Crystal record: YScCS (P-6m2)

This crystal was built from YScCSe (P-6m2) by replacing Se by S.

Method
PBEsol: plane-wave DFT (our DFT code), gave the structure
PET-OMAD-S: machine-learned potential, relaxed for itself
r2SCAN: meta-GGA DFT (our DFT code), relaxed for itself
MS1: meta-GGA DFT (VASP), relaxed for itself

Computing times, on virtual CPUs of a shared AMD EPYC server
Method | k-points | One run
PBEsol (our DFT code) | 12×12×3 | 26 s on 1 CPU
r2SCAN (our DFT code) | 12×12×3 | 49 s on 1 CPU
MS1 (VASP) | 12×12×3 | not given
HSE06 (our DFT code) | 10×10×3 | 61 s on 4 CPUs
HISS (our DFT code) | 10×10×3 | 54 s on 4 CPUs
PET-OMAD-S | n/a | under 1 s on 1 CPU
One run is the wall time to compute the 8-atom cell from scratch, at fixed geometry with those k-points, plus any analysis of its bands, orbitals and charges, which differs between methods.

The formation energy's elemental references include diamond-cubic C and the S8 molecule. MS1 is a meta-GGA “made simple”, with one fitted parameter. MS1 typically makes a semiconductor's gap 0.6 eV too narrow. The density of states is a broadened average over interpolated bands, and can be 20% or more from the value at the Fermi level itself.

Structure
{"space_group": "P-6m2 (No. 187)", "abc_angstrom": [3.544, 3.544, 12.297], "angles": [90, 90, 120], "sites": [["C", "2h", 0.3333, 0.6667, 0.2365], ["Sc", "2g", 0, 0, 0.1388], ["S", "1e", 0.6667, 0.3333, 0], ["S", "1b", 0, 0, 0.5], ["Y", "2i", 0.6667, 0.3333, 0.3464]]}

Stability
At 0 K, PBEsol finds no imaginary vibration in a supercell of 256 atoms.

Properties
Property | PBEsol | PET-OMAD-S | r2SCAN | MS1
Band gap (eV) | 0.00 | n/a | 0.20 | 0.27
Formation energy (eV/atom) | −1.346 | −1.348 | −1.550 | −1.390
Volume per atom (Å³) | 16.72 | 16.71 | 17.27 | 17.45
Bulk modulus (GPa) | 122 | 115 | n/a | n/a
Density of states at E_F (states/eV per atom) | 0.07 | n/a | n/a | n/a
Shear modulus (GPa) | 83 | 81 | n/a | n/a
Debye temperature from elasticity (K) | 558 | 551 | n/a | n/a
Highest phonon at Γ (cm⁻¹) | 567 | 552 | n/a | n/a

It has no band gap in PBEsol, and the states at the Fermi level are mainly Sc d, Y d and C p.